Relaxed structures: Li2WO4

In Li2WO4, one W atom in 4 was replaced by V or Ta. All runs used one cell of 28 atoms, in which the atoms and the lattice relaxed.

V substituting for W in Li2WO4 (Fd-3m), 1 in 4, spin-polarized, relaxed in PBEsol (VASP):
{"group": "P-4m2", "cell": {"a": 5.911, "c": 8.431}, "sites": [["Li", "4j", 0, 0.2485, 0.3715], ["Li", "4k", 0.25, 0.5, 0.1226], ["O", "4j", 0, 0.237, 0.1185], ["O", "4j", 0, 0.2548, 0.6279], ["O", "4k", 0.2504, 0.5, 0.8738], ["O", "4k", 0.2526, 0.5, 0.3765], ["V", "1a", 0, 0, 0], ["W", "1c", 0.5, 0.5, 0.5], ["W", "2g", 0, 0.5, 0.7532]]}

Ta substituting for W in Li2WO4 (Fd-3m), 1 in 4, spin-polarized, relaxed in PBEsol (VASP):
{"group": "P-4m2", "cell": {"a": 5.953, "c": 8.507}, "sites": [["Li", "4j", 0, 0.2515, 0.3697], ["Li", "4k", 0.243, 0.5, 0.1262], ["O", "4j", 0, 0.2535, 0.1279], ["O", "4j", 0, 0.2546, 0.6277], ["O", "4k", 0.2462, 0.5, 0.8722], ["O", "4k", 0.2539, 0.5, 0.3783], ["Ta", "1a", 0, 0, 0], ["W", "1c", 0.5, 0.5, 0.5], ["W", "2g", 0, 0.5, 0.7499]]}
